RbNa2TaSe4 (I-42m)

The starting structure is a calculated one from the Alexandria database (agm004851697).

How was it computed?
The geometry is from HSE06 (420 eV cutoff) under symmetry constraints. Values from r2SCAN, the machine-learned potential PET-MAD-S 1.6 and r2SCAN+D3(BJ) follow a separate relaxation.

Computing times, on virtual CPUs of a shared Intel Xeon server
Method | k-points | One run
HSE06 | 5×5×5 | 4.3 min on 4 CPUs
r2SCAN | 5×5×5 | 3.2 min on 1 CPU
r2SCAN+D3(BJ) | 5×5×5 | 1.8 min on 1 CPU
PET-MAD-S 1.6 | n/a | under 1 s on 1 CPU
One run is the wall time to compute the 8-atom cell from scratch, at fixed geometry with those k-points, plus any analysis of its bands, orbitals and charges, which differs between methods.

Where are the atoms?
{"space_group": "I-42m (No. 121)", "abc_angstrom": [7.569, 7.569, 9.069], "angles": [90, 90, 90], "sites": [["Na", "4d", 0, 0.5, 0.25], ["Se", "8i", 0.1848, 0.1848, 0.3501], ["Rb", "2a", 0, 0, 0], ["Ta", "2b", 0, 0, 0.5]]}

What is known of its stability?
At 0 K, PBEsol in a DFT program finds almost no stiffness against one strain.

What does the calculation predict?
Property | Method and value
Band gap (eV) | HSE06 gives 2.91, r2SCAN gives 2.38, r2SCAN+D3(BJ) gives 2.37
Formation energy (eV/atom) | HSE06 gives −1.163, r2SCAN gives −1.234, PET-MAD-S 1.6 gives −1.242, r2SCAN+D3(BJ) gives −1.220
Volume per atom (Å³) | HSE06 gives 32.47, r2SCAN gives 31.89, PET-MAD-S 1.6 gives 31.72, r2SCAN+D3(BJ) gives 30.85
Harmonic-mean electron mass (m_e) | r2SCAN gives 1.038, r2SCAN+D3(BJ) gives 1.045
Harmonic-mean hole mass (m_e) | r2SCAN gives 1.13, r2SCAN+D3(BJ) gives 1.07
Highest TO phonon at Γ (cm⁻¹) | PET-MAD-S 1.6 gives 274

In HSE06 the gap is direct.